Relaxed structures: SnSiO4

Biaxial strain was applied to SnSiO4 in the (001) plane. Positive strain is tensile. Indices refer to the conventional cell of the ordered crystal (Cmmm). On the tetragonal axes of the simpler crystal in which Si and Sn aren't told apart, (001) is of the type {001}. The atoms and the rest of the lattice relaxed, so that the only stress is the imposed one.

SnSiO4 (Cmmm), -1.5% biaxial strain in the (001) plane, relaxed in r2SCAN (VASP):
{"group": "Cmmm", "cell": {"a": 6.161, "b": 6.33, "c": 2.981}, "sites": [["O", "4h", 0.2198, 0, 0.5], ["O", "4i", 0, 0.3218, 0], ["Si", "2c", 0, 0.5, 0.5], ["Sn", "2a", 0, 0, 0]]}

SnSiO4 (Cmmm), -1.5% biaxial strain in the (001) plane, relaxed in LDA (SIESTA):
{"group": "Cmmm", "cell": {"a": 6.138, "b": 6.302, "c": 2.997}, "sites": [["O", "4h", 0.2199, 0, 0.5], ["O", "4i", 0, 0.323, 0], ["Si", "2c", 0, 0.5, 0.5], ["Sn", "2a", 0, 0, 0]]}

SnSiO4 (Cmmm), -3% biaxial strain in the (001) plane, relaxed in r2SCAN (VASP):
{"group": "Cmmm", "cell": {"a": 6.067, "b": 6.234, "c": 3.016}, "sites": [["O", "4h", 0.2195, 0, 0.5], ["O", "4i", 0, 0.3215, 0], ["Si", "2c", 0, 0.5, 0.5], ["Sn", "2a", 0, 0, 0]]}

SnSiO4 (Cmmm), -3% biaxial strain in the (001) plane, relaxed in LDA (SIESTA):
{"group": "Cmmm", "cell": {"a": 6.045, "b": 6.206, "c": 3.033}, "sites": [["O", "4h", 0.2194, 0, 0.5], ["O", "4i", 0, 0.3228, 0], ["Si", "2c", 0, 0.5, 0.5], ["Sn", "2a", 0, 0, 0]]}

SnSiO4 (Cmmm), -4.5% biaxial strain in the (001) plane, relaxed in r2SCAN (VASP):
{"group": "Cmmm", "cell": {"a": 5.973, "b": 6.137, "c": 3.054}, "sites": [["O", "4h", 0.2189, 0, 0.5], ["O", "4i", 0, 0.3215, 0], ["Si", "2c", 0, 0.5, 0.5], ["Sn", "2a", 0, 0, 0]]}

SnSiO4 (Cmmm), -4.5% biaxial strain in the (001) plane, relaxed in PBEsol (Quantum ESPRESSO):
{"group": "Cmmm", "cell": {"a": 5.99, "b": 6.145, "c": 3.061}, "sites": [["O", "4h", 0.2184, 0, 0.5], ["O", "4i", 0, 0.3219, 0], ["Si", "2c", 0, 0.5, 0.5], ["Sn", "2a", 0, 0, 0]]}

SnSiO4 (Cmmm), -4.5% biaxial strain in the (001) plane, relaxed in LDA (SIESTA):
{"group": "Cmmm", "cell": {"a": 5.951, "b": 6.11, "c": 3.073}, "sites": [["O", "4h", 0.2186, 0, 0.5], ["O", "4i", 0, 0.3229, 0], ["Si", "2c", 0, 0.5, 0.5], ["Sn", "2a", 0, 0, 0]]}

SnSiO4 (Cmmm), -4.5% biaxial strain in the (001) plane, other dimensions held, relaxed in r2SCAN (VASP):
{"group": "Cmmm", "cell": {"a": 5.973, "b": 6.137, "c": 2.95}, "sites": [["O", "4h", 0.2201, 0, 0.5], ["O", "4i", 0, 0.3213, 0], ["Si", "2c", 0, 0.5, 0.5], ["Sn", "2a", 0, 0, 0]]}

SnSiO4 (Cmmm), -4.5% biaxial strain in the (001) plane, other dimensions held, relaxed in PBEsol (Quantum ESPRESSO):
{"group": "Cmmm", "cell": {"a": 5.99, "b": 6.145, "c": 2.954}, "sites": [["O", "4h", 0.2197, 0, 0.5], ["O", "4i", 0, 0.3216, 0], ["Si", "2c", 0, 0.5, 0.5], ["Sn", "2a", 0, 0, 0]]}

SnSiO4 (Cmmm), -4.5% biaxial strain in the (001) plane, other dimensions held, relaxed in LDA (SIESTA):
{"group": "Cmmm", "cell": {"a": 5.951, "b": 6.11, "c": 2.966}, "sites": [["O", "4h", 0.22, 0, 0.5], ["O", "4i", 0, 0.3226, 0], ["Si", "2c", 0, 0.5, 0.5], ["Sn", "2a", 0, 0, 0]]}
